Relaxed structures: Ag2Se

Films of Ag2Se with (100) faces were cut to different thicknesses. Each has the bulk's composition, and bare surfaces. The in-plane lattice was held at the bulk's, and all atoms relaxed.

The (100) surface of Ag2Se (P212121), 9.0 Å film, relaxed in PBEsol (VASP):
24
Lattice="6.9112 0 0 0 7.3511 0 0 0 21.4605" pbc="T T F"
Se 0.318 2.937 6.309
Ag 5.08 1.748 6.595
Se 3.12 0.257 6.928
Ag 2.648 2.767 7.756
Ag 0.458 1.075 8.12
Ag 6.696 4.335 8.275
Ag 5.086 6.732 8.287
Ag 5.068 2.148 9.423
Se 3.806 4.477 9.362
Ag 2.8 0.42 9.564
Se 0.32 6.372 9.741
Ag 1.636 3.487 10.302
Ag 5.275 7.162 11.158
Se 6.591 2.697 11.719
Ag 4.111 4.096 11.896
Ag 1.843 5.824 12.038
Se 3.105 0.801 12.098
Ag 0.215 0.659 13.185
Ag 1.825 3.057 13.173
Ag 6.453 4.751 13.34
Ag 4.263 6.442 13.705
Se 3.791 3.933 14.532
Ag 1.831 5.424 14.865
Se 6.593 6.612 15.152
